Relaxed structures: RhSb3

Films of RhSb3 with (110) faces were cut to different thicknesses. Each has the bulk's composition, and bare surfaces. The in-plane lattice was held at the bulk's, and all atoms relaxed.

The (110) surface of RhSb3 (Im-3), 3.3 Å film, relaxed in r2SCAN (VASP):
8
Lattice="8.0619 0 0 -2.6873 7.6009 0 0 0 15.3922" pbc="T T F"
Sb -0.039 1.788 6.722
Sb 3.676 7.041 6.722
Sb -0.024 5.718 6.989
Rh 4.031 0 7.696
Rh -1.344 3.8 7.696
Sb 5.399 1.883 8.403
Sb 1.699 0.559 8.67
Sb 5.413 5.813 8.67

The (110) surface of RhSb3 (Im-3), 3.3 Å film, relaxed in LDA (VASP):
8
Lattice="7.9676 0 0 -2.6559 7.5119 0 0 0 15.3922" pbc="T T F"
Sb -0.037 1.775 6.738
Sb 3.626 6.955 6.738
Sb 0.007 5.629 6.982
Rh 3.984 0 7.696
Rh -1.328 3.756 7.696
Sb 5.305 1.883 8.41
Sb 1.686 0.556 8.654
Sb 5.349 5.737 8.654

The (110) surface of RhSb3 (Im-3), 9.8 Å film, relaxed in r2SCAN (VASP):
24
Lattice="8.0619 0 0 -2.6873 7.6009 0 0 0 21.8983" pbc="T T F"
Sb -0.09 1.857 6.543
Sb 3.594 7.067 6.543
Sb -0.02 5.715 6.715
Rh -1.265 3.851 7.791
Rh 1.322 7.509 7.791
Sb 1.583 0.688 8.601
Sb 5.254 5.879 8.601
Sb 5.372 1.902 8.816
Sb 0.055 3.908 9.935
Sb 1.708 6.246 9.935
Rh 1.344 1.9 10.949
Sb 3.716 3.073 10.915
Rh 4.031 5.701 10.949
Sb 7.033 0.727 10.983
Sb -1.708 5.155 11.963
Sb -0.055 7.493 11.963
Sb 5.377 1.898 13.083
Sb 1.104 3.113 13.297
Sb 2.808 5.522 13.297
Rh -1.322 3.892 14.107
Rh 1.265 7.55 14.107
Sb 0.02 5.686 15.183
Sb 2.778 1.943 15.356
Sb 4.468 4.334 15.356

The (110) surface of RhSb3 (Im-3), 9.8 Å film, relaxed in LDA (VASP):
24
Lattice="7.9676 0 0 -2.6559 7.5119 0 0 0 21.8983" pbc="T T F"
Sb -0.103 1.856 6.595
Sb 3.528 6.99 6.595
Sb -0.045 5.666 6.758
Rh -1.269 3.811 7.82
Rh 1.296 7.438 7.82
Sb 1.567 0.694 8.631
Sb 5.18 5.803 8.631
Sb 5.313 1.877 8.829
Sb 0.049 3.858 9.944
Sb 1.691 6.18 9.944
Rh 1.328 1.878 10.949
Sb 3.658 3.047 10.921
Rh 3.984 5.634 10.949
Sb 6.965 0.709 10.977
Sb -1.691 5.088 11.954
Sb -0.049 7.41 11.954
Sb 5.311 1.879 13.07
Sb 1.089 3.062 13.268
Sb 2.788 5.464 13.268
Rh -1.296 3.83 14.079
Rh 1.269 7.457 14.079
Sb 0.045 5.602 15.14
Sb 2.758 1.9 15.303
Sb 4.44 4.278 15.303

The (110) surface of RhSb3 (Im-3), 16.3 Å film, relaxed in r2SCAN (VASP):
40
Lattice="8.0619 0 0 -2.6873 7.6009 0 0 0 28.4044" pbc="T T F"
Sb -0.075 1.843 6.518
Sb 3.612 7.057 6.518
Sb 0.008 5.695 6.683
Rh -1.265 3.851 7.754
Rh 1.323 7.51 7.754
Sb 1.593 0.683 8.574
Sb 5.262 5.871 8.574
Sb 5.353 1.916 8.75
Sb 0.024 3.936 9.916
Sb 1.671 6.267 9.916
Sb 3.701 3.084 10.847
Sb 7.043 0.72 10.91
Rh 1.332 1.916 10.919
Rh 4.012 5.706 10.919
Sb -1.735 5.16 11.986
Sb -0.068 7.517 11.986
Sb 5.399 1.883 12.963
Sb 0.996 3.171 13.191
Sb 2.717 5.605 13.191
Rh 4.031 0 14.202
Rh -1.344 3.8 14.202
Sb 2.658 1.996 15.213
Sb 4.379 4.43 15.213
Sb -0.024 5.718 15.441
Sb 5.443 0.084 16.418
Sb 7.11 2.441 16.418
Rh 1.363 1.894 17.485
Rh 4.043 5.684 17.485
Sb -1.668 6.88 17.495
Sb 1.674 4.517 17.557
Sb 3.703 1.334 18.488
Sb 5.351 3.664 18.488
Sb 0.022 5.685 19.654
Sb 0.113 1.73 19.83
Sb 3.781 6.918 19.83
Rh 4.052 0.091 20.651
Rh 6.64 3.75 20.651
Sb 5.367 1.906 21.721
Sb 1.762 0.544 21.886
Sb 5.45 5.758 21.886

The (110) surface of RhSb3 (Im-3), 16.3 Å film, relaxed in LDA (VASP):
40
Lattice="7.9676 0 0 -2.6559 7.5119 0 0 0 28.4044" pbc="T T F"
Sb -0.087 1.833 6.607
Sb 3.554 6.983 6.607
Sb 0.01 5.627 6.775
Rh -1.268 3.805 7.816
Rh 1.301 7.439 7.816
Sb 1.582 0.683 8.642
Sb 5.195 5.793 8.642
Sb 5.289 1.894 8.804
Sb 0.017 3.884 9.962
Sb 1.655 6.201 9.962
Sb 6.968 0.707 10.941
Sb 3.65 3.053 10.887
Rh 1.317 1.894 10.955
Rh 3.965 5.638 10.955
Sb -1.722 5.096 12.015
Sb -0.067 7.437 12.015
Sb 5.335 1.862 12.985
Sb 0.978 3.134 13.197
Sb 2.683 5.546 13.197
Rh 3.984 0 14.202
Rh -1.328 3.756 14.202
Sb 2.629 1.966 15.207
Sb 4.334 4.378 15.207
Sb -0.023 5.65 15.419
Sb 5.378 0.075 16.39
Sb 7.034 2.416 16.39
Rh 1.347 1.873 17.449
Rh 3.994 5.617 17.449
Sb 1.662 4.459 17.517
Sb -1.657 6.805 17.463
Sb 3.656 1.31 18.443
Sb 5.295 3.628 18.443
Sb 0.023 5.618 19.6
Sb 0.117 1.719 19.763
Sb 3.73 6.829 19.763
Rh 4.01 0.073 20.588
Rh 6.58 3.707 20.588
Sb 5.302 1.885 21.629
Sb 1.757 0.529 21.798
Sb 5.399 5.679 21.798
